Crystal record: LaScPd2 (P4/mmm)

The starting structure is a calculated one from the Alexandria database (agm001144909).

The geometry is from r2SCAN (our DFT code, 500 eV cutoff) under symmetry constraints. Values from PBEsol (our DFT code) follow a separate relaxation.

Computing times, on virtual CPUs of a shared Intel Xeon server
Method | k-points | One run
r2SCAN (our DFT code) | 10×10×5 | 64 s on 1 CPU
r2SCAN (VASP) | 10×10×5 | not given
PBEsol (our DFT code) | 10×10×5 | 47 s on 1 CPU
r2SCAN+SOC (our DFT code) | 10×10×5 | 1.9 min on 1 CPU
HSE06 (our DFT code) | 8×8×4 | 1.8 min on 2 CPUs
PBEsol+DMFT (w2dynamics) | 14×14×6 | not given
One run is the wall time to compute the 4-atom cell from scratch, at fixed geometry with those k-points, plus any analysis of its bands, orbitals and charges, which differs between methods. DMFT's k-points and times are for primitive cells, which can have fewer atoms, and one run covers its bands and all the iterations of its loop.

The plasma energy is the unscreened one, from the bands' slopes on the Fermi surface, which was sampled on a fine grid of its own, and not on the k-mesh. It is not the plasmon's energy, which is shifted by transitions between bands. Among metals that have been measured, Drude fits to optical data mostly come within 10% of such values for simple and noble metals. They are up to about 40% lower for transition metals and their compounds, and lower still for strongly correlated ones. The mean over directions is a root mean square. The product ρλ of resistivity and mean free path follows from the Fermi surface alone, which was sampled on a fine grid of its own, and not on the k-mesh. It assumes one mean free path λ for all electrons, and gives neither ρ nor λ by itself. The smaller it is, the less resistivity a thin film's or wire's surfaces add. As a guide to real films it is rough: among metals that have been measured, fits to resistivity against thickness match it for some, and are larger for most, at times tenfold. The mean over directions is a harmonic one.

Tetragonal, P4/mmm (No. 123), with a = 3.388 Å, c = 7.290 Å
Sc 1b (0, 0, 1/2)
Pd 2h (1/2, 1/2, 0.295)
La 1a (0, 0, 0)

Property | Method and value
Formation energy (eV/atom) | r2SCAN gives −0.816, PBEsol gives −0.771
Volume per atom (Å³) | r2SCAN gives 20.92, PBEsol gives 20.15
Drude plasma energy (mean over directions), in eV | r2SCAN gives 5.30, PBEsol gives 5.23
Resistivity times mean free path, ρλ (mean over directions), in 10⁻¹⁶ Ω m² | r2SCAN gives 8.9, PBEsol gives 8.7

It has no band gap in r2SCAN. It has none in HSE06 either. Dynamical mean-field theory (PBEsol+DMFT in w2dynamics; U = 5.1 eV and J = 0.7 eV on Pd d; no 4f states) describes the paramagnet at 600 K. Such results depend on U and J. The paramagnet is a Fermi liquid. It has a mass enhancement of 1.0 and no large unscreened d moment.

At 0 K, PBEsol finds an imaginary vibration in a supercell of 400 atoms, which may only come from too few k-points.